Relaxed structures: TiAsTe

In TiAsTe, a fraction x of the Te atoms was replaced by Se. Every composition used one cell of 12 atoms with 4 of these sites, and the atoms and the lattice relaxed.

TiAsTe (C2/m), relaxed in r2SCAN (our DFT code):
{"group": "C2/m", "cell": {"a": 6.38, "b": 12.858, "c": 3.595, "beta": 124.3}, "sites": [["As", "4i", 0.2478, 0, 0.748], ["Te", "4g", 0, 0.2105, 0], ["Ti", "4h", 0, 0.3822, 0.5]]}

TiAsTe (started in C2/m), relaxed in PBEsol (our DFT code) (doubtful: it relaxed to a cell whose proportions differ from the given one's by over 8%):
{"group": "Immm", "cell": {"a": 3.537, "b": 5.225, "c": 12.683}, "sites": [["As", "4g", 0, 0.2462, 0], ["Te", "4j", 0, 0.5, 0.2911], ["Ti", "4i", 0, 0, 0.3821]]}

TiAsTe (C2/m), relaxed in BEEF-vdW (VASP):
{"group": "C2/m", "cell": {"a": 6.471, "b": 12.877, "c": 3.603, "beta": 123.82}, "sites": [["As", "4i", 0.2452, 0.5, 0.7452], ["Te", "4h", 0, 0.2087, 0.5], ["Ti", "4g", 0, 0.3815, 0]]}

TiAsTe (started in C2/m), relaxed in r2SCAN+SOC (our DFT code):
{"group": "Immm", "cell": {"a": 3.598, "b": 5.28, "c": 12.843}, "sites": [["As", "4g", 0, 0.2486, 0], ["Te", "4j", 0, 0.5, 0.2897], ["Ti", "4i", 0, 0, 0.3822]]}

TiAsTe (C2/m), relaxed in HSE06 (our DFT code):
{"group": "C2/m", "cell": {"a": 6.317, "b": 12.758, "c": 3.553, "beta": 124.23}, "sites": [["As", "4i", 0.2436, 0, 0.2434], ["Te", "4h", 0, 0.2104, 0.5], ["Ti", "4g", 0, 0.3823, 0]]}

TiAsTe (started in C2/m), relaxed in LDA (CP2K):
{"group": "Immm", "cell": {"a": 3.53, "b": 5.228, "c": 12.565}, "sites": [["As", "4g", 0, 0.2497, 0], ["Te", "4j", 0, 0.5, 0.2922], ["Ti", "4i", 0, 0, 0.3819]]}

Ti4As4Te3Se (C2), relaxed in PBEsol (our DFT code) (doubtful: it relaxed to a cell whose proportions differ from the given one's by over 8%):
{"group": "C2", "cell": {"a": 6.254, "b": 12.553, "c": 6.257, "beta": 111.77}, "sites": [["As", "4c", 0.1274, 0.2508, 0.3712], ["As", "4c", 0.128, 0.7489, 0.8737], ["Se", "2b", 0, 0.9644, 0.5], ["Te", "2a", 0, 0.0411, 0], ["Te", "2a", 0, 0.4571, 0], ["Te", "2b", 0, 0.542, 0.5], ["Ti", "4c", 0.2438, 0.1288, 0.7447], ["Ti", "4c", 0.2441, 0.8691, 0.2552]]}

Ti2As2TeSe (Imm2), relaxed in r2SCAN (our DFT code):
{"group": "Imm2", "cell": {"a": 3.531, "b": 5.184, "c": 12.584}, "sites": [["As", "4d", 0, 0.2447, 0.9999], ["Se", "2b", 0, 0.5, 0.7143], ["Te", "2b", 0, 0.5, 0.2903], ["Ti", "2a", 0, 0, 0.3752], ["Ti", "2a", 0, 0, 0.6203]]}

Ti2As2TeSe (Imm2), relaxed in PBEsol (our DFT code) (doubtful: it relaxed to a cell whose proportions differ from the given one's by over 8%):
{"group": "Imm2", "cell": {"a": 3.475, "b": 5.141, "c": 12.424}, "sites": [["As", "4d", 0, 0.2439, 0.9999], ["Se", "2b", 0, 0.5, 0.7124], ["Te", "2b", 0, 0.5, 0.292], ["Ti", "2a", 0, 0, 0.3754], ["Ti", "2a", 0, 0, 0.6203]]}

Ti2As2TeSe (Imm2), relaxed in BEEF-vdW (VASP):
{"group": "Imm2", "cell": {"a": 3.544, "b": 5.244, "c": 12.646}, "sites": [["As", "4d", 0, 0.2468, 0.9999], ["Se", "2b", 0, 0.5, 0.7137], ["Te", "2b", 0, 0.5, 0.2912], ["Ti", "2a", 0, 0, 0.3751], ["Ti", "2a", 0, 0, 0.6202]]}

Ti2As2TeSe (Imm2), relaxed in r2SCAN+SOC (our DFT code):
{"group": "Imm2", "cell": {"a": 3.534, "b": 5.187, "c": 12.576}, "sites": [["As", "4d", 0, 0.2448, 0.9999], ["Se", "2b", 0, 0.5, 0.7144], ["Te", "2b", 0, 0.5, 0.2903], ["Ti", "2a", 0, 0, 0.3752], ["Ti", "2a", 0, 0, 0.6202]]}

Ti2As2TeSe (Imm2), relaxed in HSE06 (our DFT code):
{"group": "Imm2", "cell": {"a": 3.49, "b": 5.147, "c": 12.498}, "sites": [["As", "4d", 0, 0.2418, 0.9999], ["Se", "2b", 0, 0.5, 0.7141], ["Te", "2b", 0, 0.5, 0.2905], ["Ti", "2a", 0, 0, 0.3754], ["Ti", "2a", 0, 0, 0.6202]]}

Ti2As2TeSe (Imm2), relaxed in LDA (CP2K):
{"group": "Imm2", "cell": {"a": 3.465, "b": 5.12, "c": 12.32}, "sites": [["As", "4d", 0, 0.2453, 0.0002], ["Se", "2b", 0, 0.5, 0.7119], ["Te", "2b", 0, 0.5, 0.2922], ["Ti", "2a", 0, 0, 0.3753], ["Ti", "2a", 0, 0, 0.6203]]}

Ti4As4TeSe3 (C2), relaxed in PBEsol (our DFT code) (doubtful: it relaxed to a cell whose proportions differ from the given one's by over 8%):
{"group": "C2", "cell": {"a": 6.154, "b": 12.227, "c": 6.155, "beta": 111.66}, "sites": [["As", "4c", 0.1282, 0.749, 0.8704], ["As", "4c", 0.1289, 0.2512, 0.3729], ["Se", "2a", 0, 0.0377, 0], ["Se", "2a", 0, 0.4603, 0], ["Se", "2b", 0, 0.9614, 0.5], ["Te", "2b", 0, 0.5449, 0.5], ["Ti", "4c", 0.243, 0.1229, 0.756], ["Ti", "4c", 0.2436, 0.8748, 0.2446]]}

TiAsSe (C2/m), relaxed in r2SCAN (our DFT code):
{"group": "C2/m", "cell": {"a": 6.168, "b": 12.193, "c": 3.492, "beta": 124.48}, "sites": [["As", "4i", 0.243, 0, 0.2432], ["Se", "4h", 0, 0.2116, 0.5], ["Ti", "4g", 0, 0.3703, 0]]}

TiAsSe (C2/m), relaxed in PBEsol (our DFT code) (doubtful: it relaxed to a cell whose proportions differ from the given one's by over 8%):
{"group": "C2/m", "cell": {"a": 6.104, "b": 12.042, "c": 3.432, "beta": 124.21}, "sites": [["As", "4i", 0.2427, 0, 0.2429], ["Se", "4h", 0, 0.2094, 0.5], ["Ti", "4g", 0, 0.3706, 0]]}

TiAsSe (C2/m), relaxed in BEEF-vdW (VASP):
{"group": "C2/m", "cell": {"a": 6.226, "b": 12.262, "c": 3.504, "beta": 124.25}, "sites": [["As", "4i", 0.245, 0, 0.2454], ["Se", "4h", 0, 0.2108, 0.5], ["Ti", "4g", 0, 0.3704, 0]]}

TiAsSe (C2/m), relaxed in HSE06 (our DFT code):
{"group": "C2/m", "cell": {"a": 6.126, "b": 12.096, "c": 3.458, "beta": 124.36}, "sites": [["As", "4i", 0.241, 0, 0.2412], ["Se", "4h", 0, 0.2115, 0.5], ["Ti", "4g", 0, 0.3705, 0]]}

TiAsSe (C2/m), relaxed in LDA (CP2K):
{"group": "C2/m", "cell": {"a": 6.069, "b": 11.943, "c": 3.412, "beta": 124.21}, "sites": [["As", "4i", 0.2436, 0, 0.2439], ["Se", "4h", 0, 0.2092, 0.5], ["Ti", "4g", 0, 0.3707, 0]]}
